Relaxed structures: MgAl2O4

In MgAl2O4, one Mg atom in 4 was replaced by Ge, Se or W. All runs used one cell of 28 atoms, in which the atoms and the lattice relaxed.

Ge substituting for Mg in MgAl2O4 (I41/amd), 1 in 4, relaxed in r2SCAN (VASP):
{"group": "P-4m2", "cell": {"a": 5.768, "c": 8.179}, "sites": [["Al", "4j", 0, 0.2468, 0.3709], ["Al", "4k", 0.2477, 0.5, 0.1205], ["Ge", "1c", 0.5, 0.5, 0.5], ["Mg", "1a", 0, 0, 0], ["Mg", "2g", 0, 0.5, 0.75], ["O", "4j", 0, 0.2227, 0.6105], ["O", "4j", 0, 0.2755, 0.1342], ["O", "4k", 0.2096, 0.5, 0.35], ["O", "4k", 0.2782, 0.5, 0.8885]]}

Ge substituting for Mg in MgAl2O4 (I41/amd), 1 in 4, relaxed in PBEsol (VASP):
{"group": "P-4m2", "cell": {"a": 5.786, "c": 8.203}, "sites": [["Al", "4j", 0, 0.2467, 0.3711], ["Al", "4k", 0.2478, 0.5, 0.1205], ["Ge", "1c", 0.5, 0.5, 0.5], ["Mg", "1a", 0, 0, 0], ["Mg", "2g", 0, 0.5, 0.7498], ["O", "4j", 0, 0.2228, 0.6105], ["O", "4j", 0, 0.2755, 0.1344], ["O", "4k", 0.2102, 0.5, 0.3506], ["O", "4k", 0.278, 0.5, 0.8884]]}

Se substituting for Mg in MgAl2O4 (I41/amd), 1 in 4, relaxed in r2SCAN (VASP):
28
Lattice="0 4.0962 -4.0962 -0.0293 4.0828 4.0828 8.1903 -0.0304 -0.0304" pbc="T T T"
O 7.396 4.878 -3.306
Al 1.02 5.075 -3.108
Al 7.205 3.083 -3.034
O 2.962 5.204 -2.979
O 5.23 2.955 -2.925
Se 5.776 6.436 -1.747
O 1.115 5.19 -1.164
O 2.913 7.01 -1.174
O 5.23 1.162 -1.132
Al 5.111 3.034 -1.053
O 7.057 2.95 -1.137
Al 1.036 7.126 -1.057
Al 7.205 1.053 -1.004
Al 2.982 5.073 -1.037
O 7.337 7.233 -0.95
O 3.151 3.165 -0.922
O 4.911 4.912 -0.843
Mg 4.113 8.127 -0.057
Mg 8.154 4.09 0.003
O 4.911 3.244 0.825
O 3.125 4.988 0.901
O 0.916 7.207 0.867
Al 2.982 3.05 0.986
O 1.115 2.923 1.103
Al 5.047 5.15 1.063
O 6.995 5.219 1.132
Mg 2.015 6.115 2.028
O 0.916 4.954 3.12

Se substituting for Mg in MgAl2O4 (I41/amd), 1 in 4, relaxed in PBEsol (VASP):
28
Lattice="0 4.1064 -4.1064 -0.0277 4.0954 4.0954 8.2147 -0.0288 -0.0288" pbc="T T T"
O 7.409 4.9 -3.304
Al 1.021 5.09 -3.114
Al 7.224 3.093 -3.042
O 2.971 5.217 -2.986
O 5.246 2.963 -2.935
Se 5.792 6.455 -1.748
O 1.119 5.204 -1.164
O 2.925 7.03 -1.174
O 5.246 1.163 -1.135
Al 5.129 3.04 -1.057
O 7.077 2.959 -1.138
Al 1.041 7.147 -1.057
Al 7.224 1.055 -1.005
Al 2.993 5.088 -1.038
O 3.165 3.173 -0.924
O 7.361 7.257 -0.947
O 4.931 4.925 -0.847
Mg 4.126 8.15 -0.054
Mg 8.177 4.103 0.006
O 4.931 3.25 0.828
O 3.138 5.003 0.905
O 0.92 7.229 0.873
Al 2.993 3.059 0.991
O 1.119 2.933 1.107
Al 5.065 5.165 1.068
O 7.017 5.234 1.137
Mg 2.023 6.133 2.036
O 0.92 4.97 3.132

W substituting for Mg in MgAl2O4 (I41/amd), 1 in 4, spin-polarized, relaxed in r2SCAN (VASP):
{"group": "P-4m2", "cell": {"a": 5.728, "c": 8.297}, "sites": [["Al", "4j", 0, 0.2459, 0.3704], ["Al", "4k", 0.2475, 0.5, 0.1186], ["Mg", "1a", 0, 0, 0], ["Mg", "2g", 0, 0.5, 0.7472], ["O", "4j", 0, 0.2228, 0.6088], ["O", "4j", 0, 0.2739, 0.1358], ["O", "4k", 0.2142, 0.5, 0.3449], ["O", "4k", 0.2759, 0.5, 0.8905], ["W", "1c", 0.5, 0.5, 0.5]]}

W substituting for Mg in MgAl2O4 (I41/amd), 1 in 4, spin-polarized, relaxed in PBEsol (VASP):
{"group": "P-4m2", "cell": {"a": 5.745, "c": 8.304}, "sites": [["Al", "4j", 0, 0.2457, 0.3713], ["Al", "4k", 0.2479, 0.5, 0.1191], ["Mg", "1a", 0, 0, 0], ["Mg", "2g", 0, 0.5, 0.7467], ["O", "4j", 0, 0.2228, 0.6087], ["O", "4j", 0, 0.2741, 0.1366], ["O", "4k", 0.2152, 0.5, 0.3468], ["O", "4k", 0.2758, 0.5, 0.8903], ["W", "1c", 0.5, 0.5, 0.5]]}
